Crystal record: Ba2LaCu2BiO7 (Pmm2)

This crystal was derived from Ba2LaCu2TlO7 (Pmm2) by replacing Tl by Bi.

Structure relaxed by PBEsol in the program VASP. Relaxed separately: the machine-learned potential MACE-MPA-0 and r2SCAN (VASP).

Computing times, on virtual CPUs of a shared server
Method | k-points | One run
PBEsol (VASP) | 8×3×8 | 3.2 min on 4 CPUs
r2SCAN (VASP) | 8×3×8 | 4 min on 16 CPUs
MACE-MPA-0 | n/a | under 1 s on 1 CPU
One run is the wall time to compute the 13-atom cell from scratch, at fixed geometry with those k-points, plus any analysis of its bands, orbitals and charges, which differs between methods.

The density of states is a broadened average over interpolated bands, and can be 20% or more from the value at the Fermi level itself. The orbitals' densities at the program's own Fermi level add up to more than the PBEsol density of states. Two such values in three are over 10% too low, and some by half.

The crystal is orthorhombic (Pmm2). Its primitive cell in extended XYZ format, in Å:
13
Lattice="0 0 -3.8627 0 12.8017 0 3.9038 0 0" pbc="T T T"
O 2.004 7.984 0
O 0.053 7.968 -1.931
O 2.004 4.818 0
O 0.053 4.833 -1.931
O 0.113 10.561 0
O 0.113 2.24 0
O 1.189 0 -1.931
Cu 0.048 8.163 0
Cu 0.048 4.639 0
Ba 1.949 10.05 -1.931
Ba 1.949 2.751 -1.931
La 2.006 6.401 -1.931
Bi 3.887 0 0

Method | Formation energy (eV/atom) | Volume per atom (Å³) | Bulk modulus (GPa) | Density of states within 0.4 eV of E_F (states/eV per atom)
PBEsol | −2.011 | 14.85 | n/a | 0.20
MACE-MPA-0 | −2.046 | 15.68 | 94 | n/a
r2SCAN | n/a | 15.16 | n/a | 0.16

It has no band gap in PBEsol, and the states at the Fermi level are mainly Cu d and O p.

At 0 K, MACE-MPA-0 finds no imaginary vibration in a supercell of 52 atoms.